Relaxed structures: RbKAs2F12

Biaxial strain was applied to RbKAs2F12 in the (001) plane. Positive strain is tensile. Indices refer to the conventional cell of the ordered crystal (P-1). The atoms and the rest of the lattice relaxed, so that the only stress is the imposed one.

RbKAs2F12 (P-1), -1.6% biaxial strain in the (001) plane, relaxed in PBEsol:
{"group": "P-1", "cell": {"a": 4.92, "b": 4.923, "c": 10.095, "alpha": 97.49, "beta": 97.6, "gamma": 98.05}, "sites": [["As", "2i", 0.006, 0.0076, 0.2567], ["F", "2i", 0.0745, 0.7785, 0.6059], ["F", "2i", 0.0873, 0.7959, 0.1185], ["F", "2i", 0.2127, 0.2766, 0.7076], ["F", "2i", 0.2254, 0.2926, 0.2213], ["F", "2i", 0.2728, 0.9134, 0.8506], ["F", "2i", 0.2863, 0.9295, 0.3633], ["K", "1h", 0.5, 0.5, 0.5], ["Rb", "1e", 0.5, 0.5, 0]]}

RbKAs2F12 (P-1), -0.8% biaxial strain in the (001) plane, relaxed in PBEsol:
{"group": "P-1", "cell": {"a": 4.96, "b": 4.963, "c": 10.054, "alpha": 97.71, "beta": 97.74, "gamma": 98.05}, "sites": [["As", "2i", 0.0057, 0.0078, 0.2565], ["F", "2i", 0.0726, 0.7747, 0.6067], ["F", "2i", 0.0849, 0.7926, 0.1189], ["F", "2i", 0.2139, 0.2709, 0.7067], ["F", "2i", 0.226, 0.2875, 0.22], ["F", "2i", 0.2698, 0.9143, 0.8523], ["F", "2i", 0.2827, 0.931, 0.3646], ["K", "1h", 0.5, 0.5, 0.5], ["Rb", "1e", 0.5, 0.5, 0]]}

RbKAs2F12 (P-1), +0.8% biaxial strain in the (001) plane, relaxed in PBEsol:
{"group": "P-1", "cell": {"a": 5.04, "b": 5.043, "c": 9.985, "alpha": 98.23, "beta": 97.9, "gamma": 98.05}, "sites": [["As", "2i", 0.0053, 0.0087, 0.2562], ["F", "2i", 0.0699, 0.766, 0.6091], ["F", "2i", 0.0814, 0.7854, 0.1207], ["F", "2i", 0.2171, 0.2583, 0.7049], ["F", "2i", 0.2285, 0.2766, 0.2176], ["F", "2i", 0.2621, 0.9164, 0.8565], ["F", "2i", 0.2743, 0.935, 0.3682], ["K", "1h", 0.5, 0.5, 0.5], ["Rb", "1e", 0.5, 0.5, 0]]}

RbKAs2F12 (P-1), +1.6% biaxial strain in the (001) plane, relaxed in PBEsol:
{"group": "P-1", "cell": {"a": 5.08, "b": 5.083, "c": 9.939, "alpha": 98.44, "beta": 97.98, "gamma": 98.05}, "sites": [["As", "2i", 0.0054, 0.009, 0.2559], ["F", "2i", 0.0676, 0.7658, 0.6086], ["F", "2i", 0.0793, 0.7858, 0.1197], ["F", "2i", 0.2146, 0.2555, 0.7043], ["F", "2i", 0.2262, 0.2744, 0.2165], ["F", "2i", 0.2614, 0.9178, 0.8568], ["F", "2i", 0.2737, 0.9371, 0.368], ["K", "1h", 0.5, 0.5, 0.5], ["Rb", "1e", 0.5, 0.5, 0]]}

RbKAs2F12 (P-1), +1.6% biaxial strain in the (001) plane, other dimensions held, relaxed in PBEsol:
{"group": "P-1", "cell": {"a": 5.08, "b": 5.083, "c": 10.033, "alpha": 98.14, "beta": 97.89, "gamma": 98.05}, "sites": [["As", "2i", 0.0055, 0.009, 0.256], ["F", "2i", 0.069, 0.7674, 0.61], ["F", "2i", 0.0809, 0.7874, 0.1213], ["F", "2i", 0.2152, 0.2558, 0.705], ["F", "2i", 0.227, 0.2748, 0.2173], ["F", "2i", 0.26, 0.9164, 0.856], ["F", "2i", 0.2725, 0.9357, 0.3675], ["K", "1h", 0.5, 0.5, 0.5], ["Rb", "1e", 0.5, 0.5, 0]]}
